Relaxed structures: SrAu2O4

One point defect at a time was put into SrAu2O4: Sr vacancy; Au vacancy; Au interstitial. The perfect cell has 28 atoms. Its lattice was held, and the atoms relaxed.

A neutral Sr vacancy in SrAu2O4 (I41/a), 28-atom cell, spin-polarized, relaxed in r2SCAN (VASP):
{"group": "P-4", "cell": {"a": 6.219, "c": 10.212}, "sites": [["Au", "4h", 0.001, 0.2531, 0.8756], ["Au", "4h", 0.2515, 0.5056, 0.6248], ["O", "4h", 0.1524, 0.7196, 0.0478], ["O", "4h", 0.1576, 0.2338, 0.7068], ["O", "4h", 0.2254, 0.3646, 0.4518], ["O", "4h", 0.2809, 0.6535, 0.7983], ["Sr", "1c", 0.5, 0.5, 0], ["Sr", "2g", 0, 0.5, 0.2585]]}

A neutral Au vacancy in SrAu2O4 (I41/a), 28-atom cell, spin-polarized, relaxed in r2SCAN (VASP):
27
Lattice="6.2188 0 0 0 6.2188 0 0 0 10.2119" pbc="T T T"
Sr 0.032 6.207 0.01
O 1.167 2.304 0.451
O 4.842 4.033 0.492
Au 3.109 4.664 1.276
O 5.052 0.806 2.102
O 1.377 5.295 2.061
Sr 6.187 3.121 2.543
O 4.03 4.46 3.047
O 2.062 1.777 3.106
Au 1.558 0.033 3.814
Au 4.671 6.198 3.826
O 5.276 1.734 4.615
O 0.946 4.494 4.608
Sr 3.103 3.109 5.097
O 1.749 0.926 5.614
O 4.459 5.282 5.604
Au 0 1.555 6.382
Au 0 4.664 6.382
O 4.47 2.184 7.151
O 1.76 4.046 7.16
Sr 3.116 0.001 7.668
O 0.943 1.376 8.15
O 5.273 4.834 8.157
Au 1.548 3.13 8.939
Au 4.66 3.077 8.951
O 4.157 1.332 9.659
O 2.189 4.869 9.717

A neutral Au interstitial in SrAu2O4 (I41/a), 28-atom cell, spin-polarized, relaxed in r2SCAN (VASP):
29
Lattice="6.2188 0 0 0 6.2188 0 0 0 10.2119" pbc="T T T"
O 1.311 2.177 0.474
O 4.973 3.995 0.473
Sr 0.031 6.197 0.752
Au 3.035 1.559 1.281
Au 3.25 4.614 1.281
O 4.753 1.082 2.15
O 1.532 5.096 2.148
Sr 0.034 3.088 2.59
O 2.103 1.741 3.043
O 4.182 4.435 3.042
Au 4.639 0.01 3.825
Au 1.646 6.165 3.824
O 5.206 1.785 4.525
O 1.082 4.389 4.523
Sr 3.143 3.087 5.12
O 1.826 0.924 5.528
O 4.457 5.251 5.528
Au 0.05 1.673 6.208
Au 0.016 4.499 6.206
O 4.467 2.11 7.138
O 1.819 4.06 7.137
Sr 3.142 6.195 7.61
O 1.192 1.56 7.957
O 5.091 4.609 7.956
Au 0.033 6.193 8.297
Au 4.664 2.954 8.961
Au 1.62 3.216 8.961
O 4.038 1.238 9.791
O 2.246 4.932 9.79

A neutral Au interstitial in SrAu2O4 (I41/a), 28-atom cell, spin-polarized, relaxed in PBEsol (VASP):
29
Lattice="6.1827 0 0 0 6.1827 0 0 0 10.1584" pbc="T T T"
O 1.299 2.162 0.47
O 4.949 3.974 0.47
Sr 0.031 6.16 0.75
Au 3.015 1.55 1.276
Au 3.232 4.587 1.276
O 4.727 1.082 2.141
O 1.52 5.058 2.14
Sr 0.033 3.069 2.577
O 2.086 1.738 3.03
O 4.162 4.401 3.03
Au 4.612 0.007 3.804
Au 1.636 6.132 3.804
O 5.172 1.777 4.499
O 1.077 4.361 4.498
Sr 3.124 3.069 5.093
O 1.815 0.93 5.499
O 4.433 5.208 5.499
Au 0.047 1.665 6.175
Au 0.019 4.472 6.175
O 4.436 2.093 7.095
O 1.813 4.043 7.094
Sr 3.125 6.16 7.573
O 1.192 1.552 7.911
O 5.057 4.584 7.911
Au 0.033 6.159 8.251
Au 4.637 2.934 8.914
Au 1.612 3.202 8.914
O 4.017 1.222 9.741
O 2.231 4.914 9.741
